Relaxed structures: MnO

Hydrostatic pressure was applied to MnO. The atoms and the lattice relaxed at each pressure.

MnO (Cm), spin-polarized, relaxed in r2SCAN (VASP):
{"group": "Cm", "cell": {"a": 5.611, "b": 3.387, "c": 8.385, "beta": 104.2}, "sites": [["Mn", "2a", 0.225, 0, 0.6697], ["Mn", "2a", 0.4631, 0, 0.3351], ["Mn", "2a", 0.4804, 0.5, 0.0004], ["O", "2a", 0.0345, 0.5, 0.5847], ["O", "2a", 0.0912, 0, 0.2501], ["O", "2a", 0.292, 0, 0.9186]]}

MnO (Cm), spin-polarized, relaxed in PBEsol (VASP):
{"group": "Cm", "cell": {"a": 5.378, "b": 3.319, "c": 8.357, "beta": 104.05}, "sites": [["Mn", "2a", 0.2231, 0, 0.6725], ["Mn", "2a", 0.4737, 0, 0.3387], ["Mn", "2a", 0.4738, 0.5, 0.0024], ["O", "2a", 0.0344, 0.5, 0.5824], ["O", "2a", 0.0944, 0, 0.2469], ["O", "2a", 0.2868, 0, 0.9157]]}

MnO (Cm), at 2 GPa, spin-polarized, relaxed in r2SCAN (VASP):
{"group": "Cm", "cell": {"a": 5.56, "b": 3.374, "c": 8.356, "beta": 104.26}, "sites": [["Mn", "2a", 0.2245, 0, 0.6699], ["Mn", "2a", 0.4654, 0, 0.3355], ["Mn", "2a", 0.479, 0.5, 0.0007], ["O", "2a", 0.0345, 0.5, 0.5844], ["O", "2a", 0.0919, 0, 0.2498], ["O", "2a", 0.291, 0, 0.9183]]}

MnO (Cm), at 2 GPa, spin-polarized, relaxed in PBEsol (VASP):
{"group": "Cm", "cell": {"a": 5.306, "b": 3.309, "c": 8.34, "beta": 104.08}, "sites": [["Mn", "2a", 0.2232, 0, 0.6731], ["Mn", "2a", 0.4711, 0.5, 0.0029], ["Mn", "2a", 0.4767, 0, 0.3392], ["O", "2a", 0.0357, 0.5, 0.5819], ["O", "2a", 0.0941, 0, 0.2463], ["O", "2a", 0.2854, 0, 0.9151]]}

MnO (Cm), at 4 GPa, spin-polarized, relaxed in r2SCAN (VASP):
{"group": "Cm", "cell": {"a": 5.496, "b": 3.369, "c": 8.33, "beta": 104.43}, "sites": [["Mn", "2a", 0.2247, 0, 0.6702], ["Mn", "2a", 0.47, 0, 0.3358], ["Mn", "2a", 0.4747, 0.5, 0.001], ["O", "2a", 0.0357, 0.5, 0.5842], ["O", "2a", 0.0932, 0, 0.2495], ["O", "2a", 0.288, 0, 0.918]]}

MnO (Cm), at 4 GPa, spin-polarized, relaxed in PBEsol (VASP):
{"group": "Cm", "cell": {"a": 5.209, "b": 3.297, "c": 8.359, "beta": 103.78}, "sites": [["Mn", "2a", 0.2223, 0, 0.6739], ["Mn", "2a", 0.4696, 0.5, 0.0048], ["Mn", "2a", 0.479, 0, 0.3403], ["O", "2a", 0.0372, 0.5, 0.5804], ["O", "2a", 0.0924, 0, 0.2456], ["O", "2a", 0.2856, 0, 0.9135]]}

MnO (started in Cm), at 6 GPa, spin-polarized, relaxed in r2SCAN (VASP):
{"group": "Pm", "cell": {"a": 5.445, "b": 3.366, "c": 8.295, "beta": 104.67}, "sites": [["Mn", "1a", 0.223, 0, 0.6703], ["Mn", "1a", 0.4759, 0, 0.336], ["Mn", "1a", 0.971, 0, 0.0009], ["Mn", "1b", 0.471, 0.5, 0.0008], ["Mn", "1b", 0.723, 0.5, 0.6703], ["Mn", "1b", 0.9759, 0.5, 0.336], ["O", "1a", 0.0961, 0, 0.2495], ["O", "1a", 0.2853, 0, 0.9179], ["O", "1a", 0.535, 0, 0.5841], ["O", "1b", 0.035, 0.5, 0.5842], ["O", "1b", 0.596, 0.5, 0.2494], ["O", "1b", 0.7853, 0.5, 0.9179]]}

MnO (Cm), at 6 GPa, spin-polarized, relaxed in PBEsol (VASP):
{"group": "Cm", "cell": {"a": 5.115, "b": 3.278, "c": 8.391, "beta": 103.48}, "sites": [["Mn", "2a", 0.223, 0, 0.6751], ["Mn", "2a", 0.4692, 0.5, 0.0066], ["Mn", "2a", 0.4791, 0, 0.3414], ["O", "2a", 0.0395, 0.5, 0.5789], ["O", "2a", 0.089, 0, 0.2445], ["O", "2a", 0.2865, 0, 0.912]]}

MnO (started in Cm), at 8 GPa, spin-polarized, relaxed in r2SCAN (VASP):
{"group": "Pm", "cell": {"a": 5.378, "b": 3.368, "c": 8.269, "beta": 104.72}, "sites": [["Mn", "1a", 0.2269, 0, 0.6706], ["Mn", "1a", 0.4792, 0, 0.336], ["Mn", "1a", 0.9631, 0, 0.0014], ["Mn", "1b", 0.4631, 0.5, 0.0015], ["Mn", "1b", 0.7269, 0.5, 0.6707], ["Mn", "1b", 0.9793, 0.5, 0.336], ["O", "1a", 0.0962, 0, 0.2492], ["O", "1a", 0.28, 0, 0.9175], ["O", "1a", 0.5408, 0, 0.5838], ["O", "1b", 0.0408, 0.5, 0.5838], ["O", "1b", 0.5963, 0.5, 0.2493], ["O", "1b", 0.7799, 0.5, 0.9175]]}

MnO (started in Cm), at 8 GPa, spin-polarized, relaxed in PBEsol (VASP) (doubtful: it relaxed to a cell whose proportions differ from the given one's by over 8%):
{"group": "Pm", "cell": {"a": 5.017, "b": 3.254, "c": 8.438, "beta": 103.15}, "sites": [["Mn", "1a", 0.223, 0, 0.6764], ["Mn", "1a", 0.4789, 0, 0.3428], ["Mn", "1a", 0.97, 0, 0.0087], ["Mn", "1b", 0.4701, 0.5, 0.0085], ["Mn", "1b", 0.723, 0.5, 0.6764], ["Mn", "1b", 0.9788, 0.5, 0.3428], ["O", "1a", 0.0852, 0, 0.2434], ["O", "1a", 0.2881, 0, 0.9103], ["O", "1a", 0.541, 0, 0.5772], ["O", "1b", 0.041, 0.5, 0.5772], ["O", "1b", 0.5851, 0.5, 0.2433], ["O", "1b", 0.7882, 0.5, 0.9103]]}
